Relaxed structures: CdTiCl6

Biaxial strain was applied to a sheet of CdTiCl6 in its plane. Positive strain is tensile. Only the atoms relaxed in the strained cells.

A sheet of CdTiCl6, relaxed in PBEsol (GPAW):
8
Lattice="3.1986 5.532 0 -6.3902 0.0041 0 0 0 15.8413" pbc="T T F"
Cl -3.784 0.68 6.533
Cl -0.714 2.939 6.533
Cl -3.484 4.687 6.533
Cd -1.597 0.923 7.921
Ti -1.595 4.613 7.921
Cl -5.8 0.681 9.308
Cl -2.477 2.941 9.308
Cl 0.295 4.684 9.308

A sheet of CdTiCl6, +0.8% biaxial strain in its plane, relaxed in PBEsol (GPAW):
8
Lattice="3.2234 5.5749 0 -6.4397 0.0041 0 0 0 15.8413" pbc="T T F"
Cl -3.803 0.665 6.536
Cl -0.742 2.963 6.536
Cl -3.499 4.742 6.536
Cd -1.609 0.931 7.921
Ti -1.607 4.649 7.921
Cl -5.856 0.667 9.306
Cl -2.474 2.964 9.306
Cl 0.285 4.74 9.306

A sheet of CdTiCl6, +1.6% biaxial strain in its plane, relaxed in PBEsol (GPAW):
8
Lattice="3.249 5.6192 0 -6.4908 0.0041 0 0 0 15.8413" pbc="T T F"
Cl -3.822 0.65 6.538
Cl -0.772 2.987 6.538
Cl -3.514 4.8 6.538
Cd -1.622 0.938 7.921
Ti -1.62 4.685 7.921
Cl -5.913 0.651 9.303
Cl -2.47 2.989 9.303
Cl 0.275 4.798 9.303

A sheet of CdTiCl6, +2.4% biaxial strain in its plane, relaxed in PBEsol (GPAW):
8
Lattice="3.2746 5.6634 0 -6.542 0.0042 0 0 0 15.8413" pbc="T T F"
Cl -3.842 0.634 6.541
Cl -0.801 3.012 6.541
Cl -3.529 4.857 6.541
Cd -1.635 0.945 7.921
Ti -1.632 4.722 7.921
Cl -5.97 0.635 9.301
Cl -2.466 3.013 9.301
Cl 0.264 4.855 9.301
